Crystal record: Sr4Cr2O7 (Cmce)

The starting structure is that of Ca4Mn2O7 (Cmce), with Mn replaced by Cr, and Ca replaced by Sr.

VASP relaxed the atoms and the lattice in PBE+U, with PBE PAW potentials (O, Cr_pv, Sr_sv), a 520 eV cutoff, Gaussian smearing of 0.05 eV, U = 3.7 eV on Cr d and 5×5×2 k-points along the computed cell's own vectors. r2SCAN was run once at that geometry, with no U, from the same starting spins. Its potential for Cr has the 3p shell in the core. The spins are collinear and spin–orbit coupling is left out, so no moment has an orbital part. An atom's moment is the part within a sphere round it, so the atoms' moments needn't add up to the cell's. In a test, such moments on V to Ni lay typically 0.2 to 0.4 μB from measured ordered moments. In a test, a search of spin orders like the one below ended with antiparallel spins for three in four known antiferromagnets, and with parallel ones for seven in eight ferromagnets.

Computing times, on virtual CPUs of a shared Intel Xeon server
Method | k-points | Work | Runs | Total CPU time
PBE+U (VASP) | 5×5×2 | 1 cell of 26 atoms, relaxed | 7 | 4.9 h
r2SCAN (VASP) | 5×5×2 | 1 cell of 26 atoms, fixed geometry | 1 | 1.8 h
A total includes any relaxation, mostly from another method's geometry, and further runs for band edges, spin states, other properties or references, whose cells and meshes can differ.

The PBE+U formation energy is against the pure elements, each relaxed by the same method but with no U on Cr. It includes the fitted corrections of Wang et al. (2021) that the Materials Project uses: −0.687 eV for each O and −1.999 eV for each Cr. In a test on known compounds, such values lay typically 0.05 eV per atom from measured enthalpies, and over 0.18 in one case of ten. It doesn't show whether the crystal is stable against other compounds.

Property | Method and value
Net spin moment of the 26-atom cell | PBE+U gives 0.00 μB, r2SCAN gives 0.00 μB
Formation energy | PBE+U gives −2.791 eV/atom
Volume | PBE+U gives 14.80 Å³ per atom

In PBE+U the state given has antiparallel spins that cancel, and a gap at the computed k-points. Its spins started with sizes of 4 μB on Cr. The crystal was first relaxed from a start with parallel spins, and two other patterns of signs were then tried at that geometry. The lower lay 15 meV per atom of Cr below the first state, so it was relaxed in its turn and is the one given. The first had parallel spins, with a net moment of 12.00 μB for this cell. An order that wasn't tried may lie lower. The relaxation kept the symmetry of the atoms and their starting spins. Any distortions of under 0.02 Å were then averaged out.

The crystal is orthorhombic (Cmce). Its 26-atom cell in POSCAR format:
Sr4Cr2O7
1.0
6.5215 -2.7669 0
6.5215 2.7669 0
0 0 10.666
O Cr Sr
14 4 8
Direct
0.5 0.5 0
0 0 0.5
0.9373 0.0627 0.7859
0.4373 0.5627 0.7141
0.5627 0.4373 0.2859
0.0627 0.9373 0.2141
0.1122 0.5751 0.3796
0.9249 0.3878 0.1204
0.3878 0.9249 0.8796
0.5751 0.1122 0.6204
0.8878 0.4249 0.6204
0.0751 0.6122 0.8796
0.4249 0.8878 0.3796
0.6122 0.0751 0.1204
0.7465 0.2535 0.1341
0.7535 0.2465 0.6341
0.2465 0.7535 0.3659
0.2535 0.7465 0.8659
0.9297 0.3729 0.3751
0.1271 0.5703 0.1249
0.5703 0.1271 0.8751
0.3729 0.9297 0.6249
0.6271 0.0703 0.3751
0.4297 0.8729 0.1249
0.8729 0.4297 0.8751
0.0703 0.6271 0.6249

Spin moments in μB, in the same order of atoms:
PBE+U: 0.00 0.00 0.02 0.02 −0.02 −0.02 −0.01 −0.01 0.01 0.01 0.01 0.01 −0.01 −0.01 2.90 −2.90 2.90 −2.90 0.00 0.00 0.00 0.00 0.00 0.00 0.00 0.00
r2SCAN: 0.00 0.00 0.00 0.00 0.00 0.00 0.00 0.00 0.00 0.00 0.00 0.00 0.00 0.00 2.81 −2.81 2.81 −2.81 0.00 0.00 0.00 0.00 0.00 0.00 0.00 0.00